Computed properties of Mn3ZnO4 (R-3m)

Mn3ZnO4 was derived from Mn3CuO4 (R-3m; itself made from CuNi3O4 by substitution) by replacing Cu by Zn.

We optimised the atoms and lattice with plane-wave PBEsol in Quantum ESPRESSO, keeping the symmetry. We then ran SCAN (VASP) on the result. For comparison we relaxed it with the machine-learned potential MACE-MPA-0.

Computing times, on virtual CPUs of a shared server
Method | k-points | One run
PBEsol (Quantum ESPRESSO) | 14×14×14 | 5.7 min on 16 CPUs
SCAN (VASP) | 14×14×14 | not given
MACE-MPA-0 | n/a | under 1 s on 1 CPU
One run is the wall time to compute the 8-atom cell from scratch, at fixed geometry with those k-points, plus any analysis of its bands, orbitals and charges, which differs between methods.

The density of states is a broadened average over interpolated bands, and can be 20% or more from the value at the Fermi level itself. PBEsol often misses the gap of magnetic compounds like this one. The formation energy's elemental references include antiferromagnetic fcc Mn. The spins were started parallel, and another order may lie lower.

The crystal is trigonal (R-3m). Its primitive cell in POSCAR format:
Mn3ZnO4
1.0
1.5363 2.661 0
-1.5363 2.661 0
0 -1.774 10.0207
O Mn Zn
4 3 1
Direct
0.1248 0.1248 0.3744
0.3739 0.3739 0.1218
0.6261 0.6261 0.8782
0.8752 0.8752 0.6256
0.2504 0.2504 0.7513
0.5 0.5 0.5
0.7496 0.7496 0.2487
0 0 0

Property | Method and value
Formation energy (eV/atom) | PBEsol gives −1.236
Spin moment per atom (μB) | PBEsol gives 1.76, SCAN gives 1.88
Volume per atom (Å³) | PBEsol gives 10.24, MACE-MPA-0 gives 11.40
Bulk modulus (GPa) | MACE-MPA-0 gives 173
Density of states at E_F (states/eV per atom) | PBEsol gives 0.42, SCAN gives 0.03

It has no band gap in PBEsol, and the states at the Fermi level are mainly Mn d and O p.

At 0 K, MACE-MPA-0 finds no imaginary vibration in a supercell of 32 atoms.